Relaxed structures: Na3N

In Na3N, one N atom in 8 was replaced by C, O or P. All runs used one cell of 32 atoms, in which the atoms and the lattice relaxed.

Na3N (Pm-3m), relaxed in rMS-RPBEl (VASP):
{"group": "Pm-3m", "cell": {"a": 4.787}, "sites": [["N", "1b", 0.5, 0.5, 0.5], ["Na", "3c", 0, 0.5, 0.5]]}

C substituting for N in Na3N (Pm-3m), 1 in 8, relaxed in r2SCAN (VASP):
{"group": "Pm-3m", "cell": {"a": 9.474}, "sites": [["C", "1a", 0, 0, 0], ["N", "1b", 0.5, 0.5, 0.5], ["N", "3c", 0, 0.5, 0.5], ["N", "3d", 0, 0, 0.5], ["Na", "6e", 0, 0, 0.2574], ["Na", "6f", 0.2501, 0.5, 0.5], ["Na", "12h", 0, 0.2505, 0.5]]}

C substituting for N in Na3N (Pm-3m), 1 in 8, relaxed in PBEsol (VASP):
{"group": "Pm-3m", "cell": {"a": 9.467}, "sites": [["C", "1a", 0, 0, 0], ["N", "1b", 0.5, 0.5, 0.5], ["N", "3c", 0, 0.5, 0.5], ["N", "3d", 0, 0, 0.5], ["Na", "6e", 0, 0, 0.2573], ["Na", "6f", 0.2501, 0.5, 0.5], ["Na", "12h", 0, 0.2508, 0.5]]}

O substituting for N in Na3N (Pm-3m), 1 in 8, relaxed in r2SCAN (VASP):
{"group": "Pm-3m", "cell": {"a": 9.394}, "sites": [["N", "1b", 0.5, 0.5, 0.5], ["N", "3c", 0, 0.5, 0.5], ["N", "3d", 0, 0, 0.5], ["Na", "6e", 0, 0, 0.2495], ["Na", "6f", 0.2503, 0.5, 0.5], ["Na", "12h", 0, 0.2505, 0.5], ["O", "1a", 0, 0, 0]]}

O substituting for N in Na3N (Pm-3m), 1 in 8, relaxed in PBEsol (VASP):
{"group": "Pm-3m", "cell": {"a": 9.385}, "sites": [["N", "1b", 0.5, 0.5, 0.5], ["N", "3c", 0, 0.5, 0.5], ["N", "3d", 0, 0, 0.5], ["Na", "6e", 0, 0, 0.2493], ["Na", "6f", 0.2504, 0.5, 0.5], ["Na", "12h", 0, 0.2508, 0.5], ["O", "1a", 0, 0, 0]]}

O substituting for N in Na3N (Pm-3m), 1 in 8, relaxed in rMS-RPBEl (VASP):
{"group": "Pm-3m", "cell": {"a": 9.562}, "sites": [["N", "1b", 0.5, 0.5, 0.5], ["N", "3c", 0, 0.5, 0.5], ["N", "3d", 0, 0, 0.5], ["Na", "6e", 0, 0, 0.2499], ["Na", "6f", 0.2505, 0.5, 0.5], ["Na", "12h", 0, 0.2505, 0.5], ["O", "1a", 0, 0, 0]]}

P substituting for N in Na3N (Pm-3m), 1 in 8, relaxed in r2SCAN (VASP):
{"group": "R-3", "cell": {"a": 12.83, "c": 17.159}, "sites": [["N", "3a", 0, 0, 0], ["N", "9d", 0, 0.5, 0.5], ["N", "9e", 0, 0.5, 0], ["Na", "18f", 0.0053, 0.7922, 0.7454], ["Na", "18f", 0.0127, 0.7158, 0.2397], ["Na", "18f", 0.0263, 0.8507, 0.4044], ["Na", "18f", 0.0585, 0.1683, 0.9178], ["P", "3b", 0, 0, 0.5]]}

P substituting for N in Na3N (Pm-3m), 1 in 8, relaxed in PBEsol (VASP):
{"group": "R-3", "cell": {"a": 12.689, "c": 17.207}, "sites": [["N", "3a", 0, 0, 0], ["N", "9d", 0, 0.5, 0.5], ["N", "9e", 0, 0.5, 0], ["Na", "18f", 0.0053, 0.7959, 0.7461], ["Na", "18f", 0.0134, 0.7125, 0.2397], ["Na", "18f", 0.0213, 0.8456, 0.4043], ["Na", "18f", 0.0553, 0.1691, 0.9183], ["P", "3b", 0, 0, 0.5]]}
